Relaxed structures: HfGeO4

In HfGeO4, every Ge atom was replaced by Ti or Zr. Each began in the structure of HfGeO4, and the atoms and the lattice relaxed within its symmetry.

HfGeO4 (Cmmm), relaxed in WC (GPAW):
{"group": "Cmmm", "cell": {"a": 6.533, "b": 6.651, "c": 3.051}, "sites": [["Ge", "2a", 0, 0, 0], ["Hf", "2c", 0, 0.5, 0.5], ["O", "4g", 0.2097, 0.5, 0], ["O", "4j", 0, 0.1843, 0.5]]}

HfGeO4 (Cmmm), relaxed in BEEF-vdW (VASP):
{"group": "Cmmm", "cell": {"a": 6.567, "b": 6.708, "c": 3.082}, "sites": [["Ge", "2a", 0, 0, 0], ["Hf", "2c", 0, 0.5, 0.5], ["O", "4g", 0.2081, 0.5, 0], ["O", "4j", 0, 0.1849, 0.5]]}

HfTiO4 (Cmmm), unstable to distortion according to a learned potential, relaxed in HSE06 (VASP):
{"group": "Cmmm", "cell": {"a": 6.602, "b": 6.665, "c": 3.089}, "sites": [["Hf", "2c", 0, 0.5, 0.5], ["O", "4g", 0.2043, 0.5, 0], ["O", "4j", 0, 0.187, 0.5], ["Ti", "2a", 0, 0, 0]]}

HfTiO4 (Cmmm), unstable to distortion according to a learned potential, relaxed in r2SCAN (VASP):
{"group": "Cmmm", "cell": {"a": 6.622, "b": 6.68, "c": 3.098}, "sites": [["Hf", "2c", 0, 0.5, 0.5], ["O", "4g", 0.2039, 0.5, 0], ["O", "4j", 0, 0.1879, 0.5], ["Ti", "2a", 0, 0, 0]]}

HfTiO4 (Cmmm), unstable to distortion according to a learned potential, relaxed in WC (GPAW):
{"group": "Cmmm", "cell": {"a": 6.639, "b": 6.686, "c": 3.096}, "sites": [["Hf", "2c", 0, 0.5, 0.5], ["O", "4g", 0.2053, 0.5, 0], ["O", "4j", 0, 0.1871, 0.5], ["Ti", "2a", 0, 0, 0]]}

HfTiO4 (Cmmm), unstable to distortion according to a learned potential, relaxed in BEEF-vdW (VASP):
{"group": "Cmmm", "cell": {"a": 6.693, "b": 6.752, "c": 3.122}, "sites": [["Hf", "2c", 0, 0.5, 0.5], ["O", "4g", 0.2037, 0.5, 0], ["O", "4j", 0, 0.1877, 0.5], ["Ti", "2a", 0, 0, 0]]}

HfZrO4 (Cmmm), relaxed in HSE06 (VASP):
{"group": "Cmmm", "cell": {"a": 6.83, "b": 6.847, "c": 3.226}, "sites": [["Hf", "2c", 0, 0.5, 0.5], ["O", "4h", 0.1957, 0, 0.5], ["O", "4i", 0, 0.3073, 0], ["Zr", "2a", 0, 0, 0]]}

HfZrO4 (Cmmm), relaxed in WC (GPAW):
{"group": "Cmmm", "cell": {"a": 6.836, "b": 6.852, "c": 3.225}, "sites": [["Hf", "2c", 0, 0.5, 0.5], ["O", "4h", 0.1948, 0, 0.5], ["O", "4i", 0, 0.3055, 0], ["Zr", "2a", 0, 0, 0]]}

HfZrO4 (Cmmm), relaxed in BEEF-vdW (VASP):
{"group": "Cmmm", "cell": {"a": 6.908, "b": 6.923, "c": 3.253}, "sites": [["Hf", "2c", 0, 0.5, 0.5], ["O", "4h", 0.1961, 0, 0.5], ["O", "4i", 0, 0.307, 0], ["Zr", "2a", 0, 0, 0]]}

HfTiO4 (Cmmm), held on the lattice of HfGeO4, relaxed in HSE06 (VASP):
{"group": "Cmmm", "cell": {"a": 6.473, "b": 6.615, "c": 3.04}, "sites": [["Hf", "2c", 0, 0.5, 0.5], ["O", "4g", 0.2055, 0.5, 0], ["O", "4j", 0, 0.1881, 0.5], ["Ti", "2a", 0, 0, 0]]}

HfTiO4 (Cmmm), held on the lattice of HfGeO4, relaxed in PBEsol (VASP):
{"group": "Cmmm", "cell": {"a": 6.499, "b": 6.627, "c": 3.043}, "sites": [["Hf", "2c", 0, 0.5, 0.5], ["O", "4g", 0.2055, 0.5, 0], ["O", "4j", 0, 0.1887, 0.5], ["Ti", "2a", 0, 0, 0]]}

HfTiO4 (Cmmm), held on the lattice of HfGeO4, relaxed in r2SCAN (VASP):
{"group": "Cmmm", "cell": {"a": 6.486, "b": 6.623, "c": 3.044}, "sites": [["Hf", "2c", 0, 0.5, 0.5], ["O", "4g", 0.2053, 0.5, 0], ["O", "4j", 0, 0.189, 0.5], ["Ti", "2a", 0, 0, 0]]}

HfTiO4 (Cmmm), held on the lattice of HfGeO4, relaxed in WC (GPAW):
{"group": "Cmmm", "cell": {"a": 6.533, "b": 6.651, "c": 3.051}, "sites": [["Hf", "2c", 0, 0.5, 0.5], ["O", "4g", 0.2065, 0.5, 0], ["O", "4j", 0, 0.1881, 0.5], ["Ti", "2a", 0, 0, 0]]}

HfTiO4 (Cmmm), held on the lattice of HfGeO4, relaxed in BEEF-vdW (VASP):
{"group": "Cmmm", "cell": {"a": 6.567, "b": 6.708, "c": 3.082}, "sites": [["Hf", "2c", 0, 0.5, 0.5], ["O", "4g", 0.2048, 0.5, 0], ["O", "4j", 0, 0.1887, 0.5], ["Ti", "2a", 0, 0, 0]]}
